Relaxed structures: Au6Sn2Bi

In Au6Sn2Bi, one Bi atom in 4 was replaced by Mn or Sb. All runs used one cell of 36 atoms, in which the atoms and the lattice relaxed.

Au6Sn2Bi (C2/c), relaxed in r2SCAN:
{"group": "C2/c", "cell": {"a": 11.586, "b": 9.512, "c": 7.751, "beta": 111.97}, "sites": [["Au", "8f", 0.0788, 0.094, 0.9379], ["Au", "8f", 0.0986, 0.334, 0.1663], ["Au", "8f", 0.1407, 0.2124, 0.536], ["Bi", "4e", 0, 0.387, 0.75], ["Sn", "8f", 0.2304, 0.0423, 0.2972]]}

Au6Sn2Bi (C2/c), relaxed in PBEsol:
{"group": "C2/c", "cell": {"a": 11.599, "b": 9.441, "c": 7.63, "beta": 113.0}, "sites": [["Au", "8f", 0.0778, 0.0922, 0.9411], ["Au", "8f", 0.0966, 0.3295, 0.1731], ["Au", "8f", 0.1428, 0.2096, 0.545], ["Bi", "4e", 0, 0.3865, 0.75], ["Sn", "8f", 0.2352, 0.0375, 0.3076]]}

Au6Sn2Bi (C2/c), relaxed in r2SCAN+rVV10:
{"group": "C2/c", "cell": {"a": 11.528, "b": 9.467, "c": 7.676, "beta": 112.08}, "sites": [["Au", "8f", 0.0796, 0.0934, 0.9378], ["Au", "8f", 0.0985, 0.3322, 0.168], ["Au", "8f", 0.1409, 0.2103, 0.5388], ["Bi", "4e", 0, 0.3877, 0.75], ["Sn", "8f", 0.2325, 0.0425, 0.2991]]}

Au6Sn2Bi (C2/c), relaxed in HSE06:
{"group": "C2/c", "cell": {"a": 11.592, "b": 9.559, "c": 7.654, "beta": 111.4}, "sites": [["Au", "8f", 0.0802, 0.0938, 0.9378], ["Au", "8f", 0.0984, 0.3309, 0.1694], ["Au", "8f", 0.142, 0.2074, 0.5431], ["Bi", "4e", 0, 0.3862, 0.75], ["Sn", "8f", 0.234, 0.0439, 0.2996]]}

Au6Sn2Bi (C2/c), relaxed in HSE12:
{"group": "C2/c", "cell": {"a": 11.554, "b": 9.559, "c": 7.633, "beta": 110.98}, "sites": [["Au", "8f", 0.0809, 0.0941, 0.9367], ["Au", "8f", 0.0991, 0.3306, 0.1691], ["Au", "8f", 0.142, 0.2063, 0.5435], ["Bi", "4e", 0, 0.3865, 0.75], ["Sn", "8f", 0.234, 0.0458, 0.2976]]}

Mn substituting for Bi in Au6Sn2Bi (C2/c), 1 in 4, spin-polarized, relaxed in r2SCAN:
{"group": "C2", "cell": {"a": 15.694, "b": 9.23, "c": 11.685, "beta": 111.78}, "sites": [["Au", "4c", 0.045, 0.7961, 0.1389], ["Au", "4c", 0.0476, 0.2672, 0.6289], ["Au", "4c", 0.0737, 0.8372, 0.7177], ["Au", "4c", 0.0888, 0.7365, 0.491], ["Au", "4c", 0.0937, 0.2107, 0.0197], ["Au", "4c", 0.1363, 0.3365, 0.2596], ["Au", "4c", 0.1374, 0.9128, 0.9837], ["Au", "4c", 0.1393, 0.412, 0.4957], ["Au", "4c", 0.1452, 0.5351, 0.715], ["Au", "4c", 0.1662, 0.029, 0.2474], ["Au", "4c", 0.1859, 0.9789, 0.6167], ["Au", "4c", 0.2105, 0.4581, 0.0961], ["Bi", "2a", 0, 0.507, 0], ["Bi", "4c", 0.2444, 0.7428, 0.2226], ["Mn", "2b", 0, 0.0104, 0.5], ["Sn", "4c", 0.0131, 0.0923, 0.7896], ["Sn", "4c", 0.0269, 0.5649, 0.2834], ["Sn", "4c", 0.2232, 0.6678, 0.9358], ["Sn", "4c", 0.2341, 0.1634, 0.4716]]}

Mn substituting for Bi in Au6Sn2Bi (C2/c), 1 in 4, spin-polarized, relaxed in PBEsol:
{"group": "C2", "cell": {"a": 15.349, "b": 9.243, "c": 11.623, "beta": 112.84}, "sites": [["Au", "4c", 0.0417, 0.0269, 0.1292], ["Au", "4c", 0.0429, 0.5447, 0.6372], ["Au", "4c", 0.0781, 0.592, 0.2225], ["Au", "4c", 0.0864, 0.4955, 0.9876], ["Au", "4c", 0.0955, 0.9602, 0.5206], ["Au", "4c", 0.1301, 0.0797, 0.7566], ["Au", "4c", 0.1403, 0.2978, 0.2041], ["Au", "4c", 0.1411, 0.6626, 0.4924], ["Au", "4c", 0.1451, 0.1567, 0.9994], ["Au", "4c", 0.1674, 0.7759, 0.7418], ["Au", "4c", 0.1909, 0.7257, 0.1177], ["Au", "4c", 0.2174, 0.2013, 0.6071], ["Bi", "2b", 0, 0.2546, 0.5], ["Bi", "4c", 0.2482, 0.9914, 0.269], ["Mn", "2a", 0, 0.7677, 0], ["Sn", "4c", 0.0145, 0.8425, 0.2892], ["Sn", "4c", 0.0316, 0.318, 0.7853], ["Sn", "4c", 0.2176, 0.4093, 0.4376], ["Sn", "4c", 0.2347, 0.9087, 0.969]]}

Mn substituting for Bi in Au6Sn2Bi (C2/c), 1 in 4, spin-polarized, relaxed in r2SCAN+rVV10:
{"group": "C2", "cell": {"a": 15.491, "b": 9.256, "c": 11.593, "beta": 112.37}, "sites": [["Au", "4c", 0.0441, 0.024, 0.1301], ["Au", "4c", 0.0444, 0.5437, 0.6392], ["Au", "4c", 0.0774, 0.5893, 0.2208], ["Au", "4c", 0.0876, 0.491, 0.9885], ["Au", "4c", 0.0942, 0.9604, 0.5186], ["Au", "4c", 0.1316, 0.081, 0.7574], ["Au", "4c", 0.139, 0.6635, 0.4892], ["Au", "4c", 0.1433, 0.1614, 0.9991], ["Au", "4c", 0.1437, 0.2916, 0.2128], ["Au", "4c", 0.1668, 0.7754, 0.7467], ["Au", "4c", 0.1895, 0.7261, 0.1164], ["Au", "4c", 0.213, 0.2051, 0.6009], ["Bi", "2b", 0, 0.2564, 0.5], ["Bi", "4c", 0.2488, 0.4912, 0.7278], ["Mn", "2a", 0, 0.7657, 0], ["Sn", "4c", 0.0135, 0.8404, 0.2883], ["Sn", "4c", 0.0289, 0.3153, 0.7844], ["Sn", "4c", 0.2215, 0.4163, 0.4391], ["Sn", "4c", 0.2344, 0.9132, 0.9711]]}

Sb substituting for Bi in Au6Sn2Bi (C2/c), 1 in 4, relaxed in r2SCAN:
{"group": "C2", "cell": {"a": 15.523, "b": 9.512, "c": 11.572, "beta": 112.68}, "sites": [["Au", "4c", 0.0367, 0.0424, 0.1421], ["Au", "4c", 0.0461, 0.5365, 0.6385], ["Au", "4c", 0.0839, 0.5893, 0.2318], ["Au", "4c", 0.0876, 0.4922, 0.9908], ["Au", "4c", 0.0966, 0.9595, 0.5266], ["Au", "4c", 0.1295, 0.0829, 0.7612], ["Au", "4c", 0.1415, 0.6612, 0.4951], ["Au", "4c", 0.1436, 0.2984, 0.212], ["Au", "4c", 0.1488, 0.152, 0.008], ["Au", "4c", 0.1658, 0.7676, 0.7459], ["Au", "4c", 0.1949, 0.7227, 0.1168], ["Au", "4c", 0.2119, 0.2049, 0.6023], ["Bi", "2b", 0, 0.2543, 0.5], ["Bi", "4c", 0.2432, 0.9904, 0.2635], ["Sb", "2a", 0, 0.7825, 0], ["Sn", "4c", 0.0146, 0.8379, 0.2963], ["Sn", "4c", 0.0309, 0.3186, 0.7892], ["Sn", "4c", 0.2214, 0.4156, 0.4428], ["Sn", "4c", 0.2362, 0.9097, 0.9674]]}

Sb substituting for Bi in Au6Sn2Bi (C2/c), 1 in 4, relaxed in PBEsol:
{"group": "C2", "cell": {"a": 15.094, "b": 9.535, "c": 11.49, "beta": 112.61}, "sites": [["Au", "4c", 0.0335, 0.0535, 0.1396], ["Au", "4c", 0.0429, 0.5351, 0.6356], ["Au", "4c", 0.0852, 0.511, 0.9815], ["Au", "4c", 0.0863, 0.5954, 0.2339], ["Au", "4c", 0.0996, 0.9483, 0.533], ["Au", "4c", 0.1215, 0.0757, 0.7582], ["Au", "4c", 0.1383, 0.3149, 0.1953], ["Au", "4c", 0.1457, 0.6579, 0.5001], ["Au", "4c", 0.157, 0.1501, 0.0124], ["Au", "4c", 0.1678, 0.7567, 0.7486], ["Au", "4c", 0.2023, 0.7226, 0.1205], ["Au", "4c", 0.2132, 0.1954, 0.606], ["Bi", "2b", 0, 0.2503, 0.5], ["Bi", "4c", 0.2385, 0.9855, 0.2637], ["Sb", "2a", 0, 0.7918, 0], ["Sn", "4c", 0.0169, 0.8415, 0.2967], ["Sn", "4c", 0.0365, 0.3222, 0.7923], ["Sn", "4c", 0.2139, 0.4041, 0.4387], ["Sn", "4c", 0.2372, 0.909, 0.9651]]}

Sb substituting for Bi in Au6Sn2Bi (C2/c), 1 in 4, relaxed in r2SCAN+rVV10:
{"group": "C2", "cell": {"a": 15.298, "b": 9.512, "c": 11.496, "beta": 112.74}, "sites": [["Au", "4c", 0.0346, 0.0483, 0.1414], ["Au", "4c", 0.0451, 0.534, 0.6379], ["Au", "4c", 0.0859, 0.5028, 0.9841], ["Au", "4c", 0.0861, 0.5928, 0.2339], ["Au", "4c", 0.0977, 0.9532, 0.5288], ["Au", "4c", 0.1257, 0.0776, 0.7595], ["Au", "4c", 0.1418, 0.3077, 0.2047], ["Au", "4c", 0.1434, 0.6601, 0.4987], ["Au", "4c", 0.1534, 0.1523, 0.0106], ["Au", "4c", 0.1668, 0.7599, 0.7506], ["Au", "4c", 0.1987, 0.7229, 0.1188], ["Au", "4c", 0.2116, 0.2007, 0.6026], ["Bi", "2b", 0, 0.253, 0.5], ["Bi", "4c", 0.2398, 0.9878, 0.2634], ["Sb", "2a", 0, 0.787, 0], ["Sn", "4c", 0.0149, 0.8389, 0.2955], ["Sn", "4c", 0.0328, 0.3185, 0.7906], ["Sn", "4c", 0.2185, 0.4117, 0.4418], ["Sn", "4c", 0.2376, 0.9107, 0.9677]]}

Sb substituting for Bi in Au6Sn2Bi (C2/c), 1 in 4, relaxed in HSE06:
{"group": "C2", "cell": {"a": 15.382, "b": 9.627, "c": 11.519, "beta": 113.13}, "sites": [["Au", "4c", 0.0341, 0.0496, 0.1402], ["Au", "4c", 0.0443, 0.5349, 0.6385], ["Au", "4c", 0.0853, 0.5068, 0.9827], ["Au", "4c", 0.0899, 0.5904, 0.235], ["Au", "4c", 0.0977, 0.9527, 0.5266], ["Au", "4c", 0.1193, 0.0753, 0.7553], ["Au", "4c", 0.1417, 0.3063, 0.2037], ["Au", "4c", 0.1448, 0.6617, 0.5005], ["Au", "4c", 0.1563, 0.1543, 0.0097], ["Au", "4c", 0.1666, 0.7594, 0.7499], ["Au", "4c", 0.2024, 0.7222, 0.1179], ["Au", "4c", 0.211, 0.199, 0.6028], ["Bi", "2b", 0, 0.2537, 0.5], ["Bi", "4c", 0.239, 0.9883, 0.2596], ["Sb", "2a", 0, 0.7844, 0], ["Sn", "4c", 0.0159, 0.8345, 0.2932], ["Sn", "4c", 0.0327, 0.3197, 0.7913], ["Sn", "4c", 0.2177, 0.4123, 0.4433], ["Sn", "4c", 0.238, 0.9136, 0.9657]]}

Sb substituting for Bi in Au6Sn2Bi (C2/c), 1 in 4, relaxed in HSE12:
{"group": "C2", "cell": {"a": 15.382, "b": 9.636, "c": 11.459, "beta": 113.02}, "sites": [["Au", "4c", 0.0345, 0.0509, 0.1412], ["Au", "4c", 0.0441, 0.5342, 0.6398], ["Au", "4c", 0.0838, 0.5133, 0.9775], ["Au", "4c", 0.0923, 0.5902, 0.2364], ["Au", "4c", 0.0973, 0.9522, 0.5251], ["Au", "4c", 0.1185, 0.073, 0.7543], ["Au", "4c", 0.1416, 0.3085, 0.2008], ["Au", "4c", 0.1449, 0.6619, 0.5014], ["Au", "4c", 0.1571, 0.1522, 0.0094], ["Au", "4c", 0.1668, 0.7571, 0.7514], ["Au", "4c", 0.2039, 0.7227, 0.1182], ["Au", "4c", 0.2096, 0.1987, 0.6004], ["Bi", "2b", 0, 0.2558, 0.5], ["Bi", "4c", 0.2382, 0.9876, 0.2593], ["Sb", "2a", 0, 0.7854, 0], ["Sn", "4c", 0.0152, 0.8323, 0.2921], ["Sn", "4c", 0.0324, 0.3176, 0.7925], ["Sn", "4c", 0.2179, 0.4131, 0.4423], ["Sn", "4c", 0.2407, 0.9141, 0.9656]]}
